GeNb3C3Sn (P3m1)

This crystal was modelled from GeSi3C3Sn (P3m1; itself made from SiC by substitution) by replacing Si by Nb.

We optimised the atoms and lattice with plane-wave rVV10 in the DFT code, keeping the symmetry.

Computing times, on virtual CPUs of a shared Intel Xeon (Granite Rapids) server
Method | k-points | One run
rVV10 | 12×12×3 | 88 s on 1 CPU
r2SCAN | 12×12×3 | 76 s on 1 CPU
One run is the wall time to compute the 8-atom cell from scratch, at fixed geometry with those k-points, plus any analysis of its bands, orbitals and charges, which differs between methods.

A machine-learned potential finds that this structure, once disturbed, distorts and gains at least 80 meV per atom. The density of states is a broadened average over interpolated bands, and can be 20% or more from the value at the Fermi level itself. The formation energy's elemental references include diamond-cubic C. The geometry comes from the rVV10 functional, which tends to make lattice constants too large, by up to about 3%.

data_GeNb3C3Sn
_symmetry_space_group_name_H-M 'P3m1'
_symmetry_Int_Tables_number 156
_cell_length_a 3.389
_cell_length_b 3.389
_cell_length_c 14.28
_cell_angle_alpha 90
_cell_angle_beta 90
_cell_angle_gamma 120
loop_
_atom_site_label
_atom_site_fract_x
_atom_site_fract_y
_atom_site_fract_z
C1 0.6667 0.3333 0.696
C2 0.3333 0.6667 0.2951
C3 0 0 0.4989
Nb1 0.3333 0.6667 0.4431
Nb2 0 0 0.6476
Nb3 0 0 0.2489
Ge1 0 0 0.0584
Sn1 0.6667 0.3333 0.864

Property | rVV10
Formation energy (eV/atom) | 0.158
Volume per atom (Å³) | 17.76
Density of states at E_F (states/eV per atom) | 0.49

It has no band gap in rVV10.

In rVV10 it is unstable against its elements.